Relaxed structures: Bi6WO12

Shear strain was applied to Bi6WO12 between [1-100] and [11-20]. The strain is the decrease of the right angle between them, in hundredths of a radian. Indices refer to the conventional cell of the ordered crystal (R-3). Only the atoms relaxed in the strained cells.

Bi6WO12 (R-3), +1.5% shear strain between [1-100] and [11-20], relaxed in r2SCAN:
{"group": "P-1", "cell": {"a": 6.754, "b": 6.789, "c": 6.824, "alpha": 101.13, "beta": 100.59, "gamma": 100.04}, "sites": [["Bi", "2i", 0.148, 0.5782, 0.2935], ["Bi", "2i", 0.2947, 0.1507, 0.5763], ["Bi", "2i", 0.4219, 0.7078, 0.8502], ["O", "2i", 0.0124, 0.7144, 0.9243], ["O", "2i", 0.0768, 0.9907, 0.284], ["O", "2i", 0.1894, 0.4282, 0.5447], ["O", "2i", 0.2856, 0.0739, 0.9881], ["O", "2i", 0.4241, 0.5468, 0.1859], ["O", "2i", 0.453, 0.8151, 0.5758], ["W", "1a", 0, 0, 0]]}

Bi6WO12 (R-3), +1.5% shear strain between [1-100] and [11-20], relaxed in PBEsol:
{"group": "P-1", "cell": {"a": 6.679, "b": 6.714, "c": 6.748, "alpha": 100.74, "beta": 100.2, "gamma": 99.65}, "sites": [["Bi", "2i", 0.1454, 0.5885, 0.2972], ["Bi", "2i", 0.2979, 0.1471, 0.5868], ["Bi", "2i", 0.4116, 0.7041, 0.8537], ["O", "2i", 0.0171, 0.7123, 0.9239], ["O", "2i", 0.0771, 0.9858, 0.2861], ["O", "2i", 0.1868, 0.432, 0.5543], ["O", "2i", 0.2876, 0.074, 0.9834], ["O", "2i", 0.4281, 0.5571, 0.182], ["O", "2i", 0.4438, 0.8172, 0.5712], ["W", "1a", 0, 0, 0]]}

Bi6WO12 (R-3), +3% shear strain between [1-100] and [11-20], relaxed in r2SCAN:
{"group": "P-1", "cell": {"a": 6.72, "b": 6.79, "c": 6.859, "alpha": 101.67, "beta": 100.59, "gamma": 99.5}, "sites": [["Bi", "2i", 0.1466, 0.579, 0.2934], ["Bi", "2i", 0.2959, 0.152, 0.5752], ["Bi", "2i", 0.4213, 0.7091, 0.8497], ["O", "2i", 0.0137, 0.7138, 0.9241], ["O", "2i", 0.0782, 0.9927, 0.2828], ["O", "2i", 0.1922, 0.431, 0.5433], ["O", "2i", 0.2862, 0.0723, 0.9874], ["O", "2i", 0.4228, 0.5475, 0.1852], ["O", "2i", 0.4522, 0.817, 0.5769], ["W", "1a", 0, 0, 0]]}

Bi6WO12 (R-3), +3% shear strain between [1-100] and [11-20], relaxed in PBEsol:
{"group": "P-1", "cell": {"a": 6.645, "b": 6.714, "c": 6.782, "alpha": 101.27, "beta": 100.2, "gamma": 99.11}, "sites": [["Bi", "2i", 0.1446, 0.5893, 0.2974], ["Bi", "2i", 0.2988, 0.148, 0.5858], ["Bi", "2i", 0.411, 0.7052, 0.8534], ["O", "2i", 0.0183, 0.7117, 0.9235], ["O", "2i", 0.0786, 0.9876, 0.285], ["O", "2i", 0.1899, 0.4347, 0.5528], ["O", "2i", 0.288, 0.0724, 0.9827], ["O", "2i", 0.4266, 0.5584, 0.1802], ["O", "2i", 0.4432, 0.8185, 0.5718], ["W", "1a", 0, 0, 0]]}

Bi6WO12 (R-3), +4.5% shear strain between [1-100] and [11-20], relaxed in r2SCAN:
{"group": "P-1", "cell": {"a": 6.685, "b": 6.791, "c": 6.894, "alpha": 102.2, "beta": 100.6, "gamma": 98.95}, "sites": [["Bi", "2i", 0.1451, 0.5799, 0.2932], ["Bi", "2i", 0.2969, 0.1535, 0.5741], ["Bi", "2i", 0.4206, 0.7104, 0.849], ["O", "2i", 0.015, 0.7131, 0.924], ["O", "2i", 0.0797, 0.9948, 0.2817], ["O", "2i", 0.1953, 0.4341, 0.5416], ["O", "2i", 0.2867, 0.0708, 0.9867], ["O", "2i", 0.4215, 0.5483, 0.1847], ["O", "2i", 0.4513, 0.8193, 0.5779], ["W", "1a", 0, 0, 0]]}

Bi6WO12 (R-3), +4.5% shear strain between [1-100] and [11-20], relaxed in PBEsol:
{"group": "P-1", "cell": {"a": 6.611, "b": 6.715, "c": 6.817, "alpha": 101.81, "beta": 100.21, "gamma": 98.56}, "sites": [["Bi", "2i", 0.1438, 0.5903, 0.2976], ["Bi", "2i", 0.2996, 0.1492, 0.5848], ["Bi", "2i", 0.4104, 0.7063, 0.8531], ["O", "2i", 0.0195, 0.711, 0.923], ["O", "2i", 0.0803, 0.9895, 0.2839], ["O", "2i", 0.1932, 0.4375, 0.5511], ["O", "2i", 0.2884, 0.0708, 0.9818], ["O", "2i", 0.4252, 0.5599, 0.1787], ["O", "2i", 0.4425, 0.82, 0.5723], ["W", "1a", 0, 0, 0]]}
